Computed properties of Cr8IrPt (P-1)

Cr8IrPt was built from Cr4Ir (I4/m) by replacing 50% of the Ir by Pt in an ordered pattern.

The geometry is from r2SCAN (our DFT code, 500 eV cutoff) under symmetry constraints. Values from the hybrid HSE06 (our DFT code), PBEsol (our DFT code) and the machine-learned potential PET-OMat-S follow a separate relaxation.

Computing times, on virtual CPUs of a shared Intel Xeon server
Method | k-points | One run
r2SCAN (our DFT code) | 7×7×6 | 1.9 min on 2 CPUs
PBEsol (our DFT code) | 7×7×6 | 2.4 min on 1 CPU
LAK (VASP) | 7×7×6 | not given
MS1 (VASP) | 7×7×6 | not given
HSE06 (our DFT code) | 7×7×6 | 1.9 min on 8 CPUs
HISS (our DFT code) | 7×7×6 | 1.9 min on 8 CPUs
PET-OMat-S | n/a | under 1 s on 1 CPU
One run is the wall time to compute the 10-atom cell from scratch, at fixed geometry with those k-points, plus any analysis of its bands, orbitals and charges, which differs between methods.

The properties listed below are for a state with no moment on Cr. Bulk Cr8IrPt was computed without spin, since parallel spins gain little or nothing in it. At its relaxed geometry under PBEsol, an antiparallel start keeps its moments and ends about 5 meV per magnetic atom lower, which may be the k-mesh's error, so whether it is magnetic is left open. HSE06 tends to make a metal's bands too wide and its moments too large, so a GGA is often nearer to measurement. The density of states is a broadened average over interpolated bands, and can be 20% or more from the value at the Fermi level itself. A review of the runs doubts the formation energy from r2SCAN (our DFT code), LAK (VASP), MS1 (VASP) and HSE06 (our DFT code), as the reference from which the result counts may be unsound.

Property | Method and value
Formation energy (eV/atom) | r2SCAN gives 0.227, HSE06 gives 0.841, PBEsol gives 0.027, PET-OMat-S gives 0.020
Volume per atom (Å³) | r2SCAN gives 12.03, HSE06 gives 11.91, PBEsol gives 11.85, PET-OMat-S gives 12.26
Bulk modulus (GPa) | PBEsol gives 291, PET-OMat-S gives 244
Density of states within 0.4 eV of E_F (states/eV per atom) | r2SCAN gives 1.01, HSE06 gives 0.55, PBEsol gives 1.12
Shear modulus (GPa) | PBEsol gives 101, PET-OMat-S gives 99
Debye temperature from elasticity (K) | PBEsol gives 439, PET-OMat-S gives 437

It has no band gap in r2SCAN, and the states at the Fermi level are mainly Cr d. It has none in HSE06 or HISS either.

At 0 K, r2SCAN finds no imaginary vibration at the zone centre. In r2SCAN it is unstable against its elements.

The crystal is triclinic (P-1). Its primitive cell in fractional coordinates:
a, b, c = 4.811, 4.81, 5.699 Å; α, β, γ = 72.82°, 107.26°, 95.01°
Cr 0.4314 0.7948 0.9078
Cr 0.4288 0.7946 0.4097
Cr 0.5712 0.2054 0.5903
Cr 0.5686 0.2052 0.0922
Cr 0.2041 0.4287 0.6927
Cr 0.2067 0.4314 0.1954
Cr 0.7933 0.5686 0.8046
Cr 0.7959 0.5713 0.3073
Pt 0 0 0
Ir 0 0 0.5